Relaxed structures: SnSi4C2Ge3

Biaxial strain was applied to SnSi4C2Ge3 in the (001) plane. Positive strain is tensile. Indices refer to the conventional cell of the ordered crystal (Cm). The atoms and the rest of the lattice relaxed, so that the only stress is the imposed one.

SnSi4C2Ge3 (Cm), -2% biaxial strain in the (001) plane, relaxed in r2SCAN:
{"group": "Cm", "cell": {"a": 11.975, "b": 3.587, "c": 9.009, "beta": 118.33}, "sites": [["C", "2a", 0.0097, 0, 0.7574], ["C", "2a", 0.4028, 0, 0.349], ["Ge", "2a", 0.1048, 0.5, 0.1431], ["Ge", "2a", 0.1834, 0, 0.5473], ["Ge", "2a", 0.3051, 0.5, 0.9613], ["Si", "2a", 0.0032, 0, 0.9625], ["Si", "2a", 0.0699, 0.5, 0.3808], ["Si", "2a", 0.1801, 0, 0.8058], ["Si", "2a", 0.3262, 0.5, 0.2382], ["Sn", "2a", 0.4148, 0, 0.6046]]}

SnSi4C2Ge3 (Cm), -2% biaxial strain in the (001) plane, relaxed in PBEsol:
{"group": "Cm", "cell": {"a": 11.956, "b": 3.57, "c": 9.004, "beta": 118.19}, "sites": [["C", "2a", 0.0088, 0, 0.7557], ["C", "2a", 0.4021, 0, 0.3492], ["Ge", "2a", 0.1057, 0.5, 0.143], ["Ge", "2a", 0.1837, 0, 0.5477], ["Ge", "2a", 0.306, 0.5, 0.964], ["Si", "2a", 0.0024, 0, 0.9603], ["Si", "2a", 0.0687, 0.5, 0.3789], ["Si", "2a", 0.1796, 0, 0.8057], ["Si", "2a", 0.328, 0.5, 0.2417], ["Sn", "2a", 0.4149, 0, 0.6038]]}

SnSi4C2Ge3 (Cm), -1% biaxial strain in the (001) plane, relaxed in r2SCAN:
{"group": "Cm", "cell": {"a": 12.098, "b": 3.623, "c": 9.004, "beta": 118.92}, "sites": [["C", "2a", 0.0099, 0, 0.7575], ["C", "2a", 0.4033, 0, 0.3491], ["Ge", "2a", 0.1049, 0.5, 0.1434], ["Ge", "2a", 0.1833, 0, 0.5471], ["Ge", "2a", 0.3051, 0.5, 0.9601], ["Si", "2a", 0.0034, 0, 0.9631], ["Si", "2a", 0.0697, 0.5, 0.3813], ["Si", "2a", 0.1797, 0, 0.8061], ["Si", "2a", 0.326, 0.5, 0.2377], ["Sn", "2a", 0.4146, 0, 0.6047]]}

SnSi4C2Ge3 (Cm), -1% biaxial strain in the (001) plane, relaxed in PBEsol:
{"group": "Cm", "cell": {"a": 12.078, "b": 3.607, "c": 8.993, "beta": 118.84}, "sites": [["C", "2a", 0.009, 0, 0.7557], ["C", "2a", 0.4024, 0, 0.3489], ["Ge", "2a", 0.1059, 0.5, 0.1435], ["Ge", "2a", 0.1837, 0, 0.5475], ["Ge", "2a", 0.306, 0.5, 0.9626], ["Si", "2a", 0.0027, 0, 0.9611], ["Si", "2a", 0.0684, 0.5, 0.3795], ["Si", "2a", 0.1792, 0, 0.8061], ["Si", "2a", 0.328, 0.5, 0.2412], ["Sn", "2a", 0.4146, 0, 0.6039]]}

SnSi4C2Ge3 (Cm), +1% biaxial strain in the (001) plane, relaxed in r2SCAN:
{"group": "Cm", "cell": {"a": 12.342, "b": 3.697, "c": 9.003, "beta": 120.06}, "sites": [["C", "2a", 0.0104, 0, 0.7577], ["C", "2a", 0.4043, 0, 0.3492], ["Ge", "2a", 0.1051, 0.5, 0.1441], ["Ge", "2a", 0.183, 0, 0.5466], ["Ge", "2a", 0.305, 0.5, 0.9578], ["Si", "2a", 0.0039, 0, 0.9641], ["Si", "2a", 0.0693, 0.5, 0.3823], ["Si", "2a", 0.179, 0, 0.8066], ["Si", "2a", 0.3257, 0.5, 0.2366], ["Sn", "2a", 0.4144, 0, 0.605]]}

SnSi4C2Ge3 (Cm), +1% biaxial strain in the (001) plane, relaxed in PBEsol:
{"group": "Cm", "cell": {"a": 12.322, "b": 3.68, "c": 8.985, "beta": 120.09}, "sites": [["C", "2a", 0.0095, 0, 0.756], ["C", "2a", 0.4032, 0, 0.3486], ["Ge", "2a", 0.1062, 0.5, 0.1445], ["Ge", "2a", 0.1834, 0, 0.547], ["Ge", "2a", 0.306, 0.5, 0.9601], ["Si", "2a", 0.0032, 0, 0.9623], ["Si", "2a", 0.0678, 0.5, 0.3806], ["Si", "2a", 0.1784, 0, 0.8068], ["Si", "2a", 0.3277, 0.5, 0.24], ["Sn", "2a", 0.4143, 0, 0.6041]]}

SnSi4C2Ge3 (Cm), +2% biaxial strain in the (001) plane, relaxed in r2SCAN:
{"group": "Cm", "cell": {"a": 12.465, "b": 3.733, "c": 9.005, "beta": 120.62}, "sites": [["C", "2a", 0.0953, 0.5, 0.6507], ["C", "2a", 0.4893, 0.5, 0.2421], ["Ge", "2a", 0.1951, 0, 0.0432], ["Ge", "2a", 0.3172, 0.5, 0.4538], ["Ge", "2a", 0.3949, 0, 0.8556], ["Si", "2a", 0.1744, 0, 0.7638], ["Si", "2a", 0.3213, 0.5, 0.1931], ["Si", "2a", 0.4311, 0, 0.6173], ["Si", "2a", 0.4959, 0.5, 0.0354], ["Sn", "2a", 0.0855, 0.5, 0.3949]]}

SnSi4C2Ge3 (Cm), +2% biaxial strain in the (001) plane, relaxed in PBEsol:
{"group": "Cm", "cell": {"a": 12.444, "b": 3.716, "c": 8.984, "beta": 120.71}, "sites": [["C", "2a", 0.0098, 0, 0.7562], ["C", "2a", 0.4036, 0, 0.3485], ["Ge", "2a", 0.1063, 0.5, 0.1449], ["Ge", "2a", 0.1832, 0, 0.5468], ["Ge", "2a", 0.306, 0.5, 0.9589], ["Si", "2a", 0.0035, 0, 0.9629], ["Si", "2a", 0.0675, 0.5, 0.381], ["Si", "2a", 0.1781, 0, 0.8071], ["Si", "2a", 0.3276, 0.5, 0.2395], ["Sn", "2a", 0.4143, 0, 0.6042]]}

SnSi4C2Ge3 (Cm), +2% biaxial strain in the (001) plane, other dimensions held, relaxed in r2SCAN:
{"group": "Cm", "cell": {"a": 12.464, "b": 3.733, "c": 9.042, "beta": 119.95}, "sites": [["C", "2a", 0.095, 0.5, 0.6503], ["C", "2a", 0.489, 0.5, 0.2415], ["Ge", "2a", 0.1957, 0, 0.0434], ["Ge", "2a", 0.3174, 0.5, 0.4541], ["Ge", "2a", 0.3951, 0, 0.8561], ["Si", "2a", 0.1745, 0, 0.764], ["Si", "2a", 0.3213, 0.5, 0.1936], ["Si", "2a", 0.4308, 0, 0.6172], ["Si", "2a", 0.4959, 0.5, 0.0353], ["Sn", "2a", 0.0852, 0.5, 0.3944]]}

SnSi4C2Ge3 (Cm), +2% biaxial strain in the (001) plane, other dimensions held, relaxed in PBEsol:
{"group": "Cm", "cell": {"a": 12.444, "b": 3.716, "c": 9.032, "beta": 119.96}, "sites": [["C", "2a", 0.0101, 0, 0.7568], ["C", "2a", 0.404, 0, 0.3491], ["Ge", "2a", 0.106, 0.5, 0.1443], ["Ge", "2a", 0.183, 0, 0.5464], ["Ge", "2a", 0.3053, 0.5, 0.9587], ["Si", "2a", 0.0035, 0, 0.9629], ["Si", "2a", 0.0679, 0.5, 0.3812], ["Si", "2a", 0.1781, 0, 0.8066], ["Si", "2a", 0.3275, 0.5, 0.2394], ["Sn", "2a", 0.4147, 0, 0.6047]]}
